Relaxed structures: ScTiC2

A uniaxial stress strained ScTiC2 along [0001]. Positive strain is tensile. Indices refer to the conventional cell of the ordered crystal (R-3m). On the cubic axes of the simpler crystal in which Sc and Ti aren't told apart, [0001] is of the type <111>. The atoms and the rest of the lattice relaxed, so that the only stress is the imposed one.

ScTiC2 (R-3m), -2% uniaxial strain along [0001], relaxed in PBEsol (GPAW):
{"group": "R-3m", "cell": {"a": 3.156, "c": 15.256}, "sites": [["C", "6c", 0, 0, 0.2566], ["Sc", "3b", 0, 0, 0.5], ["Ti", "3a", 0, 0, 0]]}

ScTiC2 (R-3m), -1% uniaxial strain along [0001], relaxed in PBEsol (GPAW):
{"group": "R-3m", "cell": {"a": 3.146, "c": 15.412}, "sites": [["C", "6c", 0, 0, 0.2566], ["Sc", "3b", 0, 0, 0.5], ["Ti", "3a", 0, 0, 0]]}

ScTiC2 (R-3m), +1% uniaxial strain along [0001], relaxed in PBEsol (GPAW):
{"group": "R-3m", "cell": {"a": 3.127, "c": 15.723}, "sites": [["C", "6c", 0, 0, 0.2567], ["Sc", "3b", 0, 0, 0.5], ["Ti", "3a", 0, 0, 0]]}

ScTiC2 (R-3m), +2% uniaxial strain along [0001], relaxed in PBEsol (GPAW):
{"group": "R-3m", "cell": {"a": 3.118, "c": 15.879}, "sites": [["C", "6c", 0, 0, 0.2567], ["Sc", "3b", 0, 0, 0.5], ["Ti", "3a", 0, 0, 0]]}

ScTiC2 (R-3m), +2% uniaxial strain along [0001], other dimensions held, relaxed in PBEsol (GPAW):
{"group": "R-3m", "cell": {"a": 3.136, "c": 15.879}, "sites": [["C", "6c", 0, 0, 0.2567], ["Sc", "3b", 0, 0, 0.5], ["Ti", "3a", 0, 0, 0]]}
